Trigonal Ga3AlB4N8 from first principles

The starting structure is that of GaN (P6_3mc), with 1/2 of the Ga replaced by B and 1/8 of the Ga replaced by Al in one ordered arrangement.

Structure relaxed by r2SCAN in our DFT code. Relaxed separately: PBEsol (our DFT code) and the machine-learned potential MACE-MPA-0.

Computing times, on virtual CPUs of a shared AMD EPYC server
Method | k-points | One run
r2SCAN (our DFT code) | 10×10×2 | 34 s on 1 CPU
r2SCAN (VASP) | 10×10×2 | not given
PBEsol (our DFT code) | 10×10×2 | 24 s on 1 CPU
r2SCAN (our DFT code, second run) | 10×10×2 | 19 s on 1 CPU
TASK (VASP) | 10×10×2 | not given
HSEsol (VASP) | 4×4×1 | not given
HSEsol (our DFT code) | 4×4×1 | 25 s on 1 CPU
HSE06 (our DFT code) | 4×4×1 | 32 s on 1 CPU
HSE06 (VASP) | 4×4×1 | not given
MACE-MPA-0 | n/a | under 1 s on 1 CPU
One run is the wall time to compute the 16-atom cell from scratch, at fixed geometry with those k-points, plus any analysis of its bands, orbitals and charges, which differs between methods. Semilocal runs correct the energies, forces and stresses of HSEsol (VASP), HSEsol (our DFT code), HSE06 (our DFT code) and HSE06 (VASP) for a coarse k-mesh, and a single run's time leaves them out.

The hardness isn't simulated, but is estimated as 0.151 times the shear modulus, by Teter's empirical rule. In tests on known covalent crystals, that was typically within 20% of the measured hardness, and at times 50% off. It leaves out the hardening of real samples by alloying, dopants and other defects.

The crystal is trigonal (P3m1). Its primitive cell in extended XYZ format, in Å:
16
Lattice="2.8728 0 0 -1.4364 2.4879 0 0 0 19.0209" pbc="T T T"
B 1.436 0.829 7.314
B 0 1.659 9.392
B 1.436 0.829 16.89
B 0 1.659 18.971
N 1.436 0.829 4.173
N 0 1.659 1.455
N 1.436 0.829 8.85
N 0 1.659 6.776
N 1.436 0.829 13.605
N 0 1.659 10.897
N 1.436 0.829 18.428
N 0 1.659 16.366
Al 0 1.659 4.898
Ga 1.436 0.829 2.272
Ga 1.436 0.829 11.714
Ga 0 1.659 14.432

Property | r2SCAN | PBEsol | MACE-MPA-0
Formation energy (eV/atom) | −0.688 | −0.669 | −0.610
Bulk modulus (GPa) | n/a | 249 | 251
Vickers hardness estimate (GPa) | n/a | 20.8 | 18.9
Shear modulus (GPa) | n/a | 138 | 125

At 0 K, PBEsol finds no imaginary vibration at the zone centre.